Relaxed structures: RhTe2

Films of RhTe2 were cut with (10-10) or (11-20) faces. Each has the bulk's composition, and bare surfaces. The in-plane lattice was held at the bulk's, and all atoms relaxed.

RhTe2 (P-3m1), relaxed in PBEsol:
{"group": "P-3m1", "cell": {"a": 3.907, "c": 5.299}, "sites": [["Rh", "1a", 0, 0, 0], ["Te", "2d", "1/3", "2/3", 0.257]]}

The (10-10) surface of RhTe2 (P-3m1), 10.2 Å film, relaxed in PBEsol:
9
Lattice="3.9076 0 0 0 5.2995 0 0 0 22.0353" pbc="T T F"
Te 0 1.501 6.763
Rh 1.954 0.13 7.735
Te 0 3.937 8.645
Te 1.954 1.368 9.947
Rh 0 0 11.018
Te 1.954 3.932 12.088
Te 0 1.363 13.391
Rh 1.954 5.169 14.3
Te 0 3.799 15.272

The (11-20) surface of RhTe2 (P-3m1), 9.8 Å film, relaxed in PBEsol:
15
Lattice="5.2995 0 0 0 6.7681 0 0 0 20.8248" pbc="T T F"
Te 3.885 1.274 6.568
Te 1.415 5.494 6.568
Rh 0 3.384 6.794
Rh 0 0 8.413
Te 1.428 2.189 8.492
Te 3.872 4.579 8.492
Te 3.974 1.12 10.412
Rh 0 3.384 10.412
Te 1.325 5.648 10.412
Te 1.428 2.189 12.333
Te 3.872 4.579 12.333
Rh 0 0 12.411
Rh 0 3.384 14.031
Te 3.885 1.274 14.256
Te 1.415 5.494 14.256
